Computed properties of Li2ScInO4 (I-4m2)

The starting structure is that of LiInO2 (I4_1/amd), with half of the In replaced by Sc in one ordered arrangement.

How was it computed?
The DFT code relaxed the cell in PBEsol, with the DFT code's soft PAW datasets, plane waves to 420 eV, Gaussian smearing of 0.02 eV. That geometry also served for the hybrid HSE06. A copy was also relaxed with the machine-learned potential SevenNet-0.

Computing times, on virtual CPUs of a shared Intel Xeon (Granite Rapids) server
Method | k-points | One run
PBEsol | 6×6×6 | 21 s on 1 CPU
r2SCAN | 6×6×6 | 16 s on 1 CPU
HSE06 | 4×4×4 | 1.7 min on 1 CPU
SevenNet-0 | n/a | under 1 s on 1 CPU
One run is the wall time to compute the 8-atom cell from scratch, at fixed geometry with those k-points, plus any analysis of its bands, orbitals and charges, which differs between methods.

In PBEsol, the valence edge lies off the points of symmetry and was only roughly located, which at times puts the hole mass 10% or more off.

Where are the atoms?
The crystal is tetragonal (I-4m2). Its primitive cell in extended XYZ format, in Å:
8
Lattice="-4.2439 0 0 0 4.2439 0 -2.1219 -2.1219 -4.6499" pbc="T T T"
Li 0 0 0
Li -2.122 0 -2.325
O -2.122 2.122 -2.21
O -4.244 2.122 -4.44
O -4.244 0 -2.44
O -4.244 2.122 -0.21
Sc -4.244 2.122 -2.325
In -2.122 2.122 0

Sc has 6 O at 2.11 to 2.13 Å; In has 6 O at 2.13 to 2.21 Å.

What does the calculation predict?
Property | Method and value
Band gap (eV) | PBEsol gives 2.98, HSE06 gives 4.54
Formation energy (eV/atom) | PBEsol gives −2.403, SevenNet-0 gives −2.375
Volume per atom (Å³) | PBEsol gives 10.47, SevenNet-0 gives 10.87
Bulk modulus (GPa) | PBEsol gives 107, SevenNet-0 gives 96
Harmonic-mean electron mass (m_e) | PBEsol gives 0.423
Harmonic-mean hole mass (m_e) | PBEsol gives 0.85

In PBEsol the gap is indirect; the valence edge is mainly O p.

What is known of its stability?
At 0 K, PBEsol finds no imaginary vibration at the zone centre.